Relaxed structures: AgInO2

In AgInO2, every In atom was replaced by Ga or Bi. Each began in the structure of AgInO2, and the atoms and the lattice relaxed within its symmetry.

AgInO2 (R-3m), relaxed in vdW-DF-cx (SIESTA):
{"group": "R-3m", "cell": {"a": 3.308, "c": 19.076}, "sites": [["Ag", "3a", 0, 0, 0], ["In", "3b", 0, 0, 0.5], ["O", "6c", 0, 0, 0.1095]]}

AgGaO2 (R-3m), relaxed in vdW-DF-cx (SIESTA):
{"group": "R-3m", "cell": {"a": 3.009, "c": 18.73}, "sites": [["Ag", "3a", 0, 0, 0], ["Ga", "3b", 0, 0, 0.5], ["O", "6c", 0, 0, 0.1123]]}

AgBiO2 (R-3m), unstable to distortion according to a learned potential, relaxed in r2SCAN (VASP):
{"group": "R-3m", "cell": {"a": 3.654, "c": 19.099}, "sites": [["Ag", "3a", 0, 0, 0], ["Bi", "3b", 0, 0, 0.5], ["O", "6c", 0, 0, 0.1077]]}

AgBiO2 (R-3m), unstable to distortion according to a learned potential, relaxed in LAK (VASP):
{"group": "R-3m", "cell": {"a": 3.694, "c": 19.36}, "sites": [["Ag", "3a", 0, 0, 0], ["Bi", "3b", 0, 0, 0.5], ["O", "6c", 0, 0, 0.1084]]}

AgBiO2 (R-3m), unstable to distortion according to a learned potential, relaxed in vdW-DF-cx (SIESTA):
{"group": "R-3m", "cell": {"a": 3.672, "c": 19.245}, "sites": [["Ag", "3a", 0, 0, 0], ["Bi", "3b", 0, 0, 0.5], ["O", "6c", 0, 0, 0.1074]]}

AgGaO2 (R-3m), held on the lattice of AgInO2, relaxed in r2SCAN (VASP):
{"group": "R-3m", "cell": {"a": 3.29, "c": 18.959}, "sites": [["Ag", "3a", 0, 0, 0], ["Ga", "3b", 0, 0, 0.5], ["O", "6c", 0, 0, 0.1156]]}

AgGaO2 (R-3m), held on the lattice of AgInO2, relaxed in PBEsol (VASP):
{"group": "R-3m", "cell": {"a": 3.286, "c": 18.816}, "sites": [["Ag", "3a", 0, 0, 0], ["Ga", "3b", 0, 0, 0.5], ["O", "6c", 0, 0, 0.115]]}

AgGaO2 (R-3m), held on the lattice of AgInO2, relaxed in LAK (VASP):
{"group": "R-3m", "cell": {"a": 3.335, "c": 19.205}, "sites": [["Ag", "3a", 0, 0, 0], ["Ga", "3b", 0, 0, 0.5], ["O", "6c", 0, 0, 0.1164]]}

AgGaO2 (R-3m), held on the lattice of AgInO2, relaxed in vdW-DF-cx (SIESTA):
{"group": "R-3m", "cell": {"a": 3.308, "c": 19.077}, "sites": [["Ag", "3a", 0, 0, 0], ["Ga", "3b", 0, 0, 0.5], ["O", "6c", 0, 0, 0.115]]}
